Relaxed structures: FePt2Ni9

In FePt2Ni9, one Pt atom in 8 was replaced by Co, Ga or Ag. All runs used one cell of 48 atoms, in which the atoms and the lattice relaxed.

FePt2Ni9 (P4/mmm), spin-polarized, relaxed in r2SCAN:
{"group": "P4/mmm", "cell": {"a": 3.594, "c": 10.729}, "sites": [["Fe", "1a", 0, 0, 0], ["Ni", "1c", 0.5, 0.5, 0], ["Ni", "2e", 0, 0.5, 0.5], ["Ni", "2h", 0.5, 0.5, 0.3271], ["Ni", "4i", 0, 0.5, 0.1579], ["Pt", "2g", 0, 0, 0.3314]]}

Co substituting for Pt in FePt2Ni9 (P4/mmm), 1 in 8, spin-polarized, relaxed in r2SCAN:
{"group": "I4mm", "cell": {"a": 7.169, "c": 21.398}, "sites": [["Co", "2a", 0, 0, 0.1648], ["Fe", "2a", 0, 0, 0.0007], ["Fe", "2a", 0, 0, 0.5001], ["Fe", "4b", 0, 0.5, 0.0003], ["Ni", "8c", 0.2454, 0.2454, 0.1641], ["Ni", "8c", 0.2494, 0.2494, 0.0005], ["Ni", "8c", 0.2498, 0.2498, 0.3357], ["Ni", "8d", 0, 0.2456, 0.2482], ["Ni", "8d", 0, 0.246, 0.0807], ["Ni", "8d", 0, 0.2498, 0.9211], ["Ni", "8d", 0, 0.2504, 0.421], ["Ni", "8d", 0, 0.2508, 0.7497], ["Ni", "8d", 0, 0.2508, 0.5792], ["Pt", "2a", 0, 0, 0.3334], ["Pt", "2a", 0, 0, 0.6653], ["Pt", "2a", 0, 0, 0.8338], ["Pt", "4b", 0, 0.5, 0.1658], ["Pt", "4b", 0, 0.5, 0.3344]]}

Co substituting for Pt in FePt2Ni9 (P4/mmm), 1 in 8, spin-polarized, relaxed in PBEsol:
{"group": "I4mm", "cell": {"a": 7.115, "c": 21.289}, "sites": [["Co", "2a", 0, 0, 0.1663], ["Fe", "2a", 0, 0, 0.0002], ["Fe", "2a", 0, 0, 0.5], ["Fe", "4b", 0, 0.5, 0.0006], ["Ni", "8c", 0.2448, 0.2448, 0.1638], ["Ni", "8c", 0.2493, 0.2493, 0.0006], ["Ni", "8c", 0.2497, 0.2497, 0.3358], ["Ni", "8d", 0, 0.2449, 0.0807], ["Ni", "8d", 0, 0.2451, 0.2479], ["Ni", "8d", 0, 0.2502, 0.9212], ["Ni", "8d", 0, 0.2503, 0.4213], ["Ni", "8d", 0, 0.2505, 0.5792], ["Ni", "8d", 0, 0.2509, 0.7495], ["Pt", "2a", 0, 0, 0.3341], ["Pt", "2a", 0, 0, 0.6655], ["Pt", "2a", 0, 0, 0.8341], ["Pt", "4b", 0, 0.5, 0.1653], ["Pt", "4b", 0, 0.5, 0.3339]]}

Ga substituting for Pt in FePt2Ni9 (P4/mmm), 1 in 8, spin-polarized, relaxed in r2SCAN:
{"group": "I4mm", "cell": {"a": 7.177, "c": 21.418}, "sites": [["Fe", "2a", 0, 0, 0.0008], ["Fe", "2a", 0, 0, 0.5001], ["Fe", "4b", 0, 0.5, 0.0001], ["Ga", "2a", 0, 0, 0.164], ["Ni", "8c", 0.2482, 0.2482, 0.1641], ["Ni", "8c", 0.2499, 0.2499, 0.0003], ["Ni", "8c", 0.25, 0.25, 0.336], ["Ni", "8d", 0, 0.2477, 0.2489], ["Ni", "8d", 0, 0.2491, 0.0798], ["Ni", "8d", 0, 0.2495, 0.9213], ["Ni", "8d", 0, 0.2503, 0.4208], ["Ni", "8d", 0, 0.2504, 0.75], ["Ni", "8d", 0, 0.2506, 0.579], ["Pt", "2a", 0, 0, 0.3332], ["Pt", "2a", 0, 0, 0.6652], ["Pt", "2a", 0, 0, 0.8339], ["Pt", "4b", 0, 0.5, 0.166], ["Pt", "4b", 0, 0.5, 0.3347]]}

Ga substituting for Pt in FePt2Ni9 (P4/mmm), 1 in 8, spin-polarized, relaxed in PBEsol:
{"group": "I4mm", "cell": {"a": 7.123, "c": 21.313}, "sites": [["Fe", "2a", 0, 0, 0.0004], ["Fe", "2a", 0, 0, 0.4999], ["Fe", "4b", 0, 0.5, 0.0004], ["Ga", "2a", 0, 0, 0.1646], ["Ni", "8c", 0.2478, 0.2478, 0.164], ["Ni", "8c", 0.2498, 0.2498, 0.0003], ["Ni", "8c", 0.2499, 0.2499, 0.336], ["Ni", "8d", 0, 0.2477, 0.2489], ["Ni", "8d", 0, 0.2488, 0.0797], ["Ni", "8d", 0, 0.2497, 0.9214], ["Ni", "8d", 0, 0.25, 0.579], ["Ni", "8d", 0, 0.2507, 0.421], ["Ni", "8d", 0, 0.2507, 0.7499], ["Pt", "2a", 0, 0, 0.3339], ["Pt", "2a", 0, 0, 0.6656], ["Pt", "2a", 0, 0, 0.8342], ["Pt", "4b", 0, 0.5, 0.1654], ["Pt", "4b", 0, 0.5, 0.3345]]}

Ag substituting for Pt in FePt2Ni9 (P4/mmm), 1 in 8, spin-polarized, relaxed in r2SCAN:
{"group": "I4mm", "cell": {"a": 7.196, "c": 21.455}, "sites": [["Ag", "2a", 0, 0, 0.1643], ["Fe", "2a", 0, 0, 0.0012], ["Fe", "2a", 0, 0, 0.5003], ["Fe", "4b", 0, 0.5, 0.4994], ["Ni", "8c", 0.2477, 0.2477, 0.6639], ["Ni", "8c", 0.2495, 0.2495, 0.4998], ["Ni", "8c", 0.25, 0.25, 0.8363], ["Ni", "8d", 0, 0.2488, 0.9213], ["Ni", "8d", 0, 0.2495, 0.4208], ["Ni", "8d", 0, 0.25, 0.7502], ["Ni", "8d", 0, 0.2504, 0.5789], ["Ni", "8d", 0, 0.252, 0.2507], ["Ni", "8d", 0, 0.2539, 0.0781], ["Pt", "2a", 0, 0, 0.3333], ["Pt", "2a", 0, 0, 0.6652], ["Pt", "2a", 0, 0, 0.834], ["Pt", "4b", 0, 0.5, 0.1661], ["Pt", "4b", 0, 0.5, 0.3354]]}

Ag substituting for Pt in FePt2Ni9 (P4/mmm), 1 in 8, spin-polarized, relaxed in PBEsol:
{"group": "I4mm", "cell": {"a": 7.142, "c": 21.347}, "sites": [["Ag", "2a", 0, 0, 0.1643], ["Fe", "2a", 0, 0, 0.001], ["Fe", "2a", 0, 0, 0.5], ["Fe", "4b", 0, 0.5, 0.4997], ["Ni", "8c", 0.248, 0.248, 0.6638], ["Ni", "8c", 0.2495, 0.2495, 0.4999], ["Ni", "8c", 0.25, 0.25, 0.8365], ["Ni", "8d", 0, 0.2491, 0.9214], ["Ni", "8d", 0, 0.2496, 0.5788], ["Ni", "8d", 0, 0.25, 0.421], ["Ni", "8d", 0, 0.2503, 0.7502], ["Ni", "8d", 0, 0.2517, 0.2506], ["Ni", "8d", 0, 0.2535, 0.078], ["Pt", "2a", 0, 0, 0.3337], ["Pt", "2a", 0, 0, 0.6657], ["Pt", "2a", 0, 0, 0.8343], ["Pt", "4b", 0, 0.5, 0.1656], ["Pt", "4b", 0, 0.5, 0.3351]]}
